Relaxed structures: Ba2N

Films of Ba2N with (11-20) faces were cut to different thicknesses. Each has the bulk's composition, and bare surfaces. The in-plane lattice was held at the bulk's, and all atoms relaxed.

Ba2N (R-3m), relaxed in r2SCAN (VASP):
{"group": "R-3m", "cell": {"a": 4.008, "c": 22.925}, "sites": [["Ba", "6c", 0, 0, 0.2684], ["N", "3a", 0, 0, 0]]}

The (11-20) surface of Ba2N (R-3m), 3.9 Å film, relaxed in r2SCAN (VASP):
6
Lattice="7.9842 0.0052 0 -2.0161 6.6424 0 0 0 14.9633" pbc="T T F"
Ba 0.824 2.049 6.326
Ba 5.144 4.599 6.326
N 0 0 7.489
N -1.008 3.321 7.475
Ba 6.152 1.278 8.637
Ba -0.184 5.37 8.637

The (11-20) surface of Ba2N (R-3m), 5.9 Å film, relaxed in r2SCAN (VASP):
9
Lattice="7.9842 0.0052 0 -2.0161 6.6424 0 0 0 16.9267" pbc="T T F"
Ba 0.788 1.808 6.35
Ba 5.18 4.84 6.35
N -1.008 3.321 6.842
N 0 0 8.463
Ba 5.815 1.66 8.463
Ba 0.153 4.988 8.463
N -1.008 3.321 10.085
Ba 0.788 1.808 10.576
Ba 5.18 4.84 10.576

The (11-20) surface of Ba2N (R-3m), 7.9 Å film, relaxed in r2SCAN (VASP):
12
Lattice="7.9842 0.0052 0 -2.0161 6.6424 0 0 0 18.89" pbc="T T F"
Ba 0.717 1.934 6.226
Ba 5.251 4.713 6.226
N -1.008 3.321 7.388
N 0 0 7.736
Ba 5.962 1.381 8.598
Ba 0.006 5.267 8.598
Ba 1.014 1.946 10.292
Ba 4.954 4.702 10.292
N -1.008 3.321 11.154
N 0 0 11.502
Ba 6.259 1.392 12.664
Ba -0.291 5.256 12.664

The (11-20) surface of Ba2N (R-3m), 9.8 Å film, relaxed in r2SCAN (VASP):
15
Lattice="7.9842 0.0052 0 -2.0161 6.6424 0 0 0 20.8533" pbc="T T F"
Ba 0.789 1.785 6.265
Ba 5.179 4.863 6.265
N -1.008 3.321 6.928
N 0 0 8.213
Ba 5.827 1.678 8.427
Ba 0.141 4.969 8.427
Ba 0.972 1.651 10.427
N -1.008 3.321 10.427
Ba 4.997 4.997 10.427
Ba 5.827 1.678 12.427
Ba 0.141 4.969 12.427
N 0 0 12.64
N -1.008 3.321 13.925
Ba 0.789 1.785 14.588
Ba 5.179 4.863 14.588
